Cubic CaMg3Te4 from first principles

This crystal was derived from CaTe (Fm-3m) by replacing 75% of the Ca by Mg in an ordered pattern.

r2SCAN: meta-GGA DFT (VASP), gave the structure
HSE06: hybrid DFT (VASP), at the r2SCAN geometry
PBEsol: plane-wave DFT (VASP), relaxed for itself

Computing times, on virtual CPUs of a shared Intel Xeon server
Method | k-points | One run
r2SCAN (VASP) | 4×4×4 | not given
PBEsol (VASP) | 4×4×4 | not given
GLLB-SC (GPAW) | 4×4×4 | 3.9 min on 2 CPUs
TM (VASP) | 4×4×4 | not given
revM06 (VASP) | 2×2×2 | not given
HSE06 (VASP) | 2×2×2 | not given
One run is the wall time to compute the 8-atom cell from scratch, at fixed geometry with those k-points, plus any analysis of its bands, orbitals and charges, which differs between methods.

Spin-orbit coupling is left out of the properties listed below, though the crystal holds Te. The thermal expansion is from quasi-harmonic theory to first order, for the perfect crystal. Against 74 measured crystals, r2SCAN's mean coefficient was typically 10% off, and one time in ten 30% or more. PBEsol's was no worse, at 9% and 21%. The phonons were computed in supercells, with k-meshes of their own. The learned potential's expansion is only a rough guide: typically 10% off PBEsol's, and at times a third or more.

Property | r2SCAN | HSE06 | PBEsol
Band gap (eV) | 0.77 | 0.86 | 0.25
Formation energy (eV/atom) | −1.172 | n/a | −0.994
Volume per atom (Å³) | 28.05 | n/a | 27.32
Mean linear thermal expansion coefficient at 300 K (10⁻⁶/K) | 22.3 | n/a | 19.9

In r2SCAN the gap is direct in this ordered cell; the valence edge is mainly Te p; the conduction edge is mainly Mg s. revM06 typically makes a semiconductor's gap 1.3 eV too wide. The hybrid revM06 in the program VASP disagrees on the band gap, giving 2.33 eV. GLLB-SC in the program GPAW disagrees on the band gap, giving 1.64 eV.

At 0 K, r2SCAN finds no imaginary vibration at the zone centre. Its r2SCAN energy of mixing from CaTe and MgTe in the Fm-3m structure is +45 meV/atom.

The crystal is cubic (Pm-3m). Its primitive cell in POSCAR format:
CaMg3Te4
1.0
6.0771 0 0
0 6.0771 0
0 0 6.0771
Mg Ca Te
3 1 4
Direct
0 0 0
0 0.5 0.5
0.5 0 0.5
0.5 0.5 0
0.5 0.5 0.5
0.5 0 0
0 0.5 0
0 0 0.5